Relaxed structures: AcAlTe2

In AcAlTe2, a fraction x of the Al atoms was replaced by In. Every composition used one cell of 8 atoms with 2 of these sites, and the atoms and the lattice relaxed.

AcAlTe2 (P21/m), relaxed in r2SCAN (our DFT code):
{"group": "P2_1/m", "cell": {"a": 6.531, "b": 4.549, "c": 9.136, "beta": 110.36}, "sites": [["Ac", "2e", 0.3632, 0.75, 0.7103], ["Al", "2e", 0.2214, 0.75, 0.1914], ["Te", "2e", 0.2011, 0.25, 0.4124], ["Te", "2e", 0.217, 0.25, 0.9358]]}

AcAlTe2 (P21/m), relaxed in PBEsol (our DFT code):
{"group": "P2_1/m", "cell": {"a": 6.429, "b": 4.464, "c": 8.96, "beta": 110.45}, "sites": [["Ac", "2e", 0.3578, 0.75, 0.7069], ["Al", "2e", 0.2304, 0.75, 0.1846], ["Te", "2e", 0.2015, 0.25, 0.4096], ["Te", "2e", 0.2182, 0.25, 0.9386]]}

AcAlTe2 (P21/m), relaxed in LDA (VASP):
{"group": "P2_1/m", "cell": {"a": 6.393, "b": 4.44, "c": 8.917, "beta": 110.49}, "sites": [["Ac", "2e", 0.3576, 0.75, 0.7071], ["Al", "2e", 0.2308, 0.75, 0.1849], ["Te", "2e", 0.2018, 0.25, 0.41], ["Te", "2e", 0.2185, 0.25, 0.9385]]}

AcAlTe2 (P21/m), relaxed in r2SCAN+SOC (our DFT code):
{"group": "P2_1/m", "cell": {"a": 6.527, "b": 4.547, "c": 9.133, "beta": 110.35}, "sites": [["Ac", "2e", 0.3634, 0.75, 0.7103], ["Al", "2e", 0.222, 0.75, 0.1914], ["Te", "2e", 0.2012, 0.25, 0.4126], ["Te", "2e", 0.217, 0.25, 0.9357]]}

Ac2AlInTe4 (Pm), relaxed in PBEsol (our DFT code):
{"group": "Pm", "cell": {"a": 6.45, "b": 4.62, "c": 8.987, "beta": 110.25}, "sites": [["Ac", "1a", 0.6511, 0, 0.2976], ["Ac", "1b", 0.3573, 0.5, 0.7062], ["Al", "1a", 0.769, 0, 0.8148], ["In", "1b", 0.2367, 0.5, 0.1818], ["Te", "1a", 0.2075, 0, 0.4226], ["Te", "1a", 0.219, 0, 0.9283], ["Te", "1b", 0.7635, 0.5, 0.0609], ["Te", "1b", 0.7959, 0.5, 0.5878]]}

Ac2AlInTe4 (Pm), relaxed in LDA (VASP):
{"group": "Pm", "cell": {"a": 6.412, "b": 4.584, "c": 8.94, "beta": 110.31}, "sites": [["Ac", "1a", 0.6501, 0, 0.2971], ["Ac", "1b", 0.3572, 0.5, 0.7063], ["Al", "1a", 0.7684, 0, 0.8147], ["In", "1b", 0.2374, 0.5, 0.1823], ["Te", "1a", 0.2069, 0, 0.422], ["Te", "1a", 0.2193, 0, 0.9289], ["Te", "1b", 0.7646, 0.5, 0.0611], ["Te", "1b", 0.7959, 0.5, 0.5877]]}

Ac2AlInTe4 (Pm), relaxed in TM (VASP):
{"group": "Pm", "cell": {"a": 6.486, "b": 4.611, "c": 9.029, "beta": 110.22}, "sites": [["Ac", "1a", 0.6498, 0, 0.2966], ["Ac", "1b", 0.3594, 0.5, 0.7074], ["Al", "1a", 0.7698, 0, 0.8124], ["In", "1b", 0.2364, 0.5, 0.1835], ["Te", "1a", 0.2063, 0, 0.4214], ["Te", "1a", 0.2149, 0, 0.9288], ["Te", "1b", 0.7663, 0.5, 0.0603], ["Te", "1b", 0.7971, 0.5, 0.5895]]}

Ac2AlInTe4 (Pm), relaxed in r2SCAN+SOC (our DFT code):
{"group": "Pm", "cell": {"a": 6.558, "b": 4.695, "c": 9.167, "beta": 110.16}, "sites": [["Ac", "1a", 0.6484, 0, 0.2956], ["Ac", "1b", 0.3618, 0.5, 0.7094], ["Al", "1a", 0.7771, 0, 0.8068], ["In", "1b", 0.2289, 0.5, 0.1846], ["Te", "1a", 0.2078, 0, 0.4256], ["Te", "1a", 0.2164, 0, 0.9274], ["Te", "1b", 0.7634, 0.5, 0.0647], ["Te", "1b", 0.7962, 0.5, 0.5858]]}

AcInTe2 (P21/m), relaxed in r2SCAN (our DFT code):
{"group": "P2_1/m", "cell": {"a": 6.603, "b": 4.834, "c": 9.16, "beta": 110.12}, "sites": [["Ac", "2e", 0.3504, 0.75, 0.7035], ["In", "2e", 0.2298, 0.75, 0.1834], ["Te", "2e", 0.2098, 0.25, 0.4255], ["Te", "2e", 0.2367, 0.25, 0.9302]]}

AcInTe2 (P21/m), relaxed in PBEsol (our DFT code):
{"group": "P2_1/m", "cell": {"a": 6.484, "b": 4.76, "c": 8.989, "beta": 110.27}, "sites": [["Ac", "2e", 0.3498, 0.75, 0.7023], ["In", "2e", 0.236, 0.75, 0.1816], ["Te", "2e", 0.2091, 0.25, 0.4237], ["Te", "2e", 0.2388, 0.25, 0.9311]]}

AcInTe2 (P21/m), relaxed in LDA (VASP):
{"group": "P2_1/m", "cell": {"a": 6.441, "b": 4.711, "c": 8.941, "beta": 110.31}, "sites": [["Ac", "2e", 0.3507, 0.75, 0.7027], ["In", "2e", 0.2372, 0.75, 0.1821], ["Te", "2e", 0.2083, 0.25, 0.4228], ["Te", "2e", 0.2372, 0.25, 0.9313]]}

AcInTe2 (P21/m), relaxed in r2SCAN+SOC (our DFT code):
{"group": "P2_1/m", "cell": {"a": 6.599, "b": 4.831, "c": 9.16, "beta": 110.12}, "sites": [["Ac", "2e", 0.3508, 0.75, 0.7036], ["In", "2e", 0.2297, 0.75, 0.1837], ["Te", "2e", 0.2097, 0.25, 0.4257], ["Te", "2e", 0.2368, 0.25, 0.93]]}
